Relaxed structures: TaNbO5

The amount of N in TaNbO5 was varied, by putting it in place of one O atom (site 1 of 5) in cells of 28 and 14 atoms. In each cell the atoms and the lattice relaxed.

TaNbO5 (Pmc21), relaxed in PBE (Quantum ESPRESSO):
{"group": "Pmc2_1", "cell": {"a": 3.593, "b": 12.053, "c": 5.742}, "sites": [["Nb", "2b", 0.5, 0.1093, 0.6527], ["O", "2a", 0, 0.1339, 0.7659], ["O", "2a", 0, 0.3655, 0.2359], ["O", "2b", 0.5, 0.0176, 0.4059], ["O", "2b", 0.5, 0.2511, 0.5003], ["O", "2b", 0.5, 0.4847, 0.5948], ["Ta", "2b", 0.5, 0.3924, 0.3445]]}

N substituting for O (site 1 of 5) in TaNbO5 (Pmc21), 5% N, spin-polarized, relaxed in PBE (Quantum ESPRESSO):
28
Lattice="-3.6072 -0.008 -5.7643 3.6072 -0.008 -5.7643 0 -12.0323 -0.0165" pbc="T T T"
O 0 -7.619 -10.161
O 0 -1.596 -10.091
O -1.752 -9.043 -8.672
O 1.752 -9.043 -8.672
O -1.79 -6.213 -8.097
O 1.79 -6.213 -8.097
Nb -1.829 -10.739 -7.803
Nb 1.829 -10.739 -7.803
O 0 -4.407 -7.285
N 0 -10.343 -7.077
Ta -1.798 -4.722 -6.651
Ta 1.798 -4.722 -6.651
O -1.709 -0.208 -6.334
O 1.709 -0.208 -6.334
O -1.809 -3.034 -5.768
O 1.809 -3.034 -5.768
O -1.774 -5.846 -5.215
O 1.774 -5.846 -5.215
Nb -1.786 -1.299 -4.895
Nb 1.786 -1.299 -4.895
O 0 -7.657 -4.335
O 0 -1.668 -4.257
Ta -1.809 -7.297 -3.779
Ta 1.809 -7.297 -3.779
O -1.778 -11.869 -3.463
O 1.778 -11.869 -3.463
O 0 -4.433 -1.502
O 0 -10.425 -1.333

N substituting for O (site 1 of 5) in TaNbO5 (Pmc21), 10% N, spin-polarized, relaxed in PBE (Quantum ESPRESSO):
14
Lattice="-3.6175 0 0 0 -0.0114 -5.7917 0 -12.039 -0.0238" pbc="T T T"
O -1.809 -3.048 -5.793
O -1.809 -5.861 -5.24
Nb -1.809 -1.289 -4.926
O 0 -7.636 -4.352
O 0 -1.641 -4.349
Ta -1.809 -7.28 -3.795
O -1.809 -11.894 -3.519
O -1.809 -9.045 -2.932
O -1.809 -6.2 -2.347
Nb -1.809 -10.743 -2.08
O 0 -4.433 -1.503
N 0 -10.377 -1.294
Ta -1.809 -4.711 -0.881
O -1.809 -0.202 -0.592
